Relaxed structures: TiNb3Co7Cu

A uniaxial stress strained TiNb3Co7Cu along [11-20]. Positive strain is tensile. The atoms and the rest of the lattice relaxed, so that the only stress is the imposed one.

TiNb3Co7Cu (R3m), -1.5% uniaxial strain along [11-20], relaxed in r2SCAN (VASP):
{"group": "Cm", "cell": {"a": 8.24, "b": 4.664, "c": 8.179, "beta": 109.73}, "sites": [["Co", "2a", 0.1875, 0, 0.5619], ["Co", "2a", 0.435, 0, 0.8112], ["Co", "2a", 0.4408, 0.5, 0.3148], ["Co", "4b", 0.1852, 0.2456, 0.3133], ["Co", "4b", 0.1886, 0.2472, 0.8112], ["Cu", "2a", 0.1878, 0.5, 0.0626], ["Nb", "2a", 0.3682, 0.5, 0.6055], ["Nb", "2a", 0.3815, 0, 0.1441], ["Nb", "2a", 0.4939, 0.5, 0.9814], ["Ti", "2a", 0.0076, 0.5, 0.5194]]}

TiNb3Co7Cu (R3m), -1.5% uniaxial strain along [11-20], relaxed in PBEsol (GPAW) (doubtful: this method may have relaxed the cell to another structure than the given one):
{"group": "Cm", "cell": {"a": 8.212, "b": 4.65, "c": 8.139, "beta": 109.83}, "sites": [["Co", "2a", 0.1973, 0, 0.5609], ["Co", "2a", 0.4335, 0, 0.8217], ["Co", "2a", 0.4386, 0.5, 0.326], ["Co", "4b", 0.1792, 0.2504, 0.8028], ["Co", "4b", 0.1814, 0.2479, 0.3094], ["Cu", "2a", 0.1971, 0.5, 0.0619], ["Nb", "2a", 0.004, 0, 0.9951], ["Nb", "2a", 0.3732, 0.5, 0.6202], ["Nb", "2a", 0.3831, 0, 0.1333], ["Ti", "2a", 0.0021, 0.5, 0.5064]]}

TiNb3Co7Cu (R3m), -3% uniaxial strain along [11-20], relaxed in r2SCAN (VASP):
{"group": "Cm", "cell": {"a": 8.282, "b": 4.593, "c": 8.22, "beta": 109.83}, "sites": [["Co", "2a", 0.0598, 0, 0.684], ["Co", "2a", 0.0646, 0.5, 0.1897], ["Co", "2a", 0.3126, 0.5, 0.438], ["Co", "4b", 0.3106, 0.2524, 0.1887], ["Co", "4b", 0.3159, 0.2539, 0.6869], ["Cu", "2a", 0.3121, 0, 0.9374], ["Nb", "2a", 0.0065, 0, 0.0192], ["Nb", "2a", 0.1181, 0.5, 0.8551], ["Nb", "2a", 0.1319, 0, 0.3945], ["Ti", "2a", 0.4914, 0, 0.481]]}

TiNb3Co7Cu (R3m), -3% uniaxial strain along [11-20], relaxed in PBEsol (GPAW):
{"group": "Cm", "cell": {"a": 8.254, "b": 4.579, "c": 8.185, "beta": 109.97}, "sites": [["Co", "2a", 0.0601, 0, 0.6837], ["Co", "2a", 0.0649, 0.5, 0.1886], ["Co", "2a", 0.3122, 0.5, 0.4386], ["Co", "4b", 0.3132, 0.2509, 0.1904], ["Co", "4b", 0.3143, 0.2524, 0.6863], ["Cu", "2a", 0.3114, 0, 0.9376], ["Nb", "2a", 0.0035, 0, 0.0119], ["Nb", "2a", 0.1199, 0.5, 0.8615], ["Nb", "2a", 0.1289, 0, 0.386], ["Ti", "2a", 0.4943, 0, 0.4887]]}

TiNb3Co7Cu (R3m), -4.5% uniaxial strain along [11-20], relaxed in r2SCAN (VASP):
{"group": "Cm", "cell": {"a": 8.327, "b": 4.522, "c": 8.265, "beta": 109.93}, "sites": [["Co", "2a", 0.0602, 0, 0.6829], ["Co", "2a", 0.0643, 0.5, 0.1907], ["Co", "2a", 0.3128, 0.5, 0.4379], ["Co", "4b", 0.3097, 0.2522, 0.1883], ["Co", "4b", 0.3169, 0.2536, 0.6872], ["Cu", "2a", 0.3122, 0, 0.9373], ["Nb", "2a", 0.0073, 0, 0.0202], ["Nb", "2a", 0.1173, 0.5, 0.8542], ["Nb", "2a", 0.1323, 0, 0.3952], ["Ti", "2a", 0.4902, 0, 0.4808]]}

TiNb3Co7Cu (R3m), -4.5% uniaxial strain along [11-20], relaxed in PBEsol (GPAW):
{"group": "Cm", "cell": {"a": 8.297, "b": 4.508, "c": 8.231, "beta": 110.11}, "sites": [["Co", "2a", 0.1878, 0, 0.5616], ["Co", "2a", 0.4351, 0, 0.8112], ["Co", "2a", 0.4397, 0.5, 0.3172], ["Co", "4b", 0.1848, 0.2476, 0.3133], ["Co", "4b", 0.1873, 0.2491, 0.8098], ["Cu", "2a", 0.1887, 0.5, 0.0625], ["Nb", "2a", 0.3706, 0.5, 0.6125], ["Nb", "2a", 0.3811, 0, 0.1404], ["Nb", "2a", 0.4955, 0.5, 0.9861], ["Ti", "2a", 0.007, 0.5, 0.5124]]}

TiNb3Co7Cu (R3m), -4.5% uniaxial strain along [11-20], other dimensions held, relaxed in r2SCAN (VASP):
{"group": "Cm", "cell": {"a": 8.202, "b": 4.522, "c": 8.142, "beta": 109.62}, "sites": [["Co", "2a", 0.0602, 0, 0.6829], ["Co", "2a", 0.0646, 0.5, 0.1893], ["Co", "2a", 0.3122, 0.5, 0.4383], ["Co", "4b", 0.3116, 0.2515, 0.1895], ["Co", "4b", 0.3159, 0.2531, 0.687], ["Cu", "2a", 0.3116, 0, 0.9375], ["Nb", "2a", 0.0049, 0, 0.0159], ["Nb", "2a", 0.1186, 0.5, 0.8575], ["Nb", "2a", 0.1306, 0, 0.3907], ["Ti", "2a", 0.4924, 0, 0.4849]]}

TiNb3Co7Cu (R3m), -4.5% uniaxial strain along [11-20], other dimensions held, relaxed in PBEsol (GPAW):
{"group": "Cm", "cell": {"a": 8.176, "b": 4.508, "c": 8.102, "beta": 109.66}, "sites": [["Co", "2a", 0.1877, 0, 0.5612], ["Co", "2a", 0.4352, 0, 0.8112], ["Co", "2a", 0.4397, 0.5, 0.3166], ["Co", "4b", 0.1862, 0.2484, 0.3141], ["Co", "4b", 0.1863, 0.2498, 0.8091], ["Cu", "2a", 0.1886, 0.5, 0.0624], ["Nb", "2a", 0.3723, 0.5, 0.6174], ["Nb", "2a", 0.3788, 0, 0.1357], ["Nb", "2a", 0.4978, 0.5, 0.9915], ["Ti", "2a", 0.0047, 0.5, 0.5076]]}
